Relaxed structures: Cd6PAs3

In Cd6PAs3, every Cd atom was replaced by Zn or Sn. Each began in the structure of Cd6PAs3, and the atoms and the lattice relaxed within its symmetry.

Sn6PAs3 (R-3m), held on the lattice of Cd6PAs3, relaxed in PBEsol (VASP):
{"group": "R-3m", "cell": {"a": 8.809, "c": 11.111}, "sites": [["As", "9d", 0, 0.5, 0.5], ["P", "3b", 0, 0, 0.5], ["Sn", "18h", 0.0115, 0.5057, 0.2546]]}
